Relaxed structures: GeSi7

In GeSi7, one Ge atom in 4 was replaced by Ga or Sb. All runs used one cell of 32 atoms, in which the atoms and the lattice relaxed.

Ga substituting for Ge in GeSi7 (R3m), 1 in 4, relaxed in LDA (VASP) (doubtful):
{"group": "R3m", "cell": {"a": 7.678, "c": 37.767}, "sites": [["Ga", "3a", 0, 0, 0.6864], ["Ge", "9b", 0.0021, 0.5011, 0.6875], ["Si", "3a", 0, 0, 0.1257], ["Si", "3a", 0, 0, 0.1874], ["Si", "3a", 0, 0, 0.3759], ["Si", "3a", 0, 0, 0.4379], ["Si", "3a", 0, 0, 0.6241], ["Si", "3a", 0, 0, 0.8748], ["Si", "3a", 0, 0, 0.937], ["Si", "9b", 0.0002, 0.5001, 0.1875], ["Si", "9b", 0.0009, 0.5005, 0.8747], ["Si", "9b", 0.0032, 0.5016, 0.3763], ["Si", "9b", 0.1668, 0.3337, 0.4587], ["Si", "9b", 0.167, 0.3339, 0.9575], ["Si", "9b", 0.1672, 0.3344, 0.2701], ["Si", "9b", 0.1674, 0.3348, 0.7713]]}
